Crystal record: NaZnCdInS4 (P1)

This crystal was built from AgCd2InS4 (Cm) by replacing Ag by Na, then replacing 50% of the Cd by Zn in an ordered pattern, then rearranging the Cd and In atoms into a pattern of space group P1.

How was it computed?
We optimised the atoms and lattice with plane-wave r2SCAN in VASP. For comparison we relaxed it with the hybrid HSE06 (VASP) and PBEsol (GPAW).

Computing times, on virtual CPUs of a shared Intel Xeon server
Method | k-points | One run
r2SCAN (VASP) | 4×3×4 | not given
r2SCAN (GPAW) | 4×3×4 | 47 min on 8 CPUs
PBEsol (GPAW) | 4×3×4 | 6 min on 8 CPUs
TM (VASP) | 4×3×4 | not given
HSE06 (VASP) | 2×2×2 | not given
One run is the wall time to compute the 16-atom cell from scratch, at fixed geometry with those k-points, plus any analysis of its bands, orbitals and charges, which differs between methods. Semilocal runs correct the energies, forces and stresses of HSE06 (VASP) for a coarse k-mesh, and a single run's time leaves them out.

The formation energy's elemental references include the S8 molecule. The HSE06 k-mesh is coarse, which can put its gap about 0.05 eV off.

Where are the atoms?
The crystal is triclinic (P1). Its primitive cell in POSCAR format:
NaZnCdInS4
1.0
-7.4332 -2.0193 -0.2257
-0.0179 8.1425 -0.0026
-4.3833 2.0472 -6.4916
S Na Zn Cd In
8 2 2 2 2
Direct
0.1896 0.4995 0.2101
0.186 0.9923 0.2135
0.0768 0.3302 0.7508
0.0413 0.8115 0.7803
0.6818 0.001 0.6934
0.6854 0.5038 0.6719
0.6076 0.3261 0.287
0.5989 0.8301 0.2874
0.0286 0.0106 0.9855
0.0317 0.5059 0.9844
0.9158 0.3393 0.5755
0.9167 0.8326 0.5809
0.4404 0.34 0.0839
0.4455 0.9808 0.5379
0.4259 0.8345 0.0947
0.476 0.4891 0.5016

What does the calculation predict?
Property | r2SCAN | HSE06 | PBEsol
Band gap (eV) | 1.36 | 2.00 | 0.83
Formation energy (eV/atom) | −0.910 | −0.840 | −0.734
Volume per atom (Å³) | 24.06 | 24.38 | 23.39
Harmonic-mean electron mass (m_e) | 0.198 | n/a | 0.156

In r2SCAN the gap is direct in this ordered cell; the valence edge is mainly S p.

What is known of its stability?
At 0 K, the machine-learned potential MACE-MPA-0 finds no imaginary vibration at the zone centre. In r2SCAN another ordering, of space group P1, lies 8 meV/atom lower.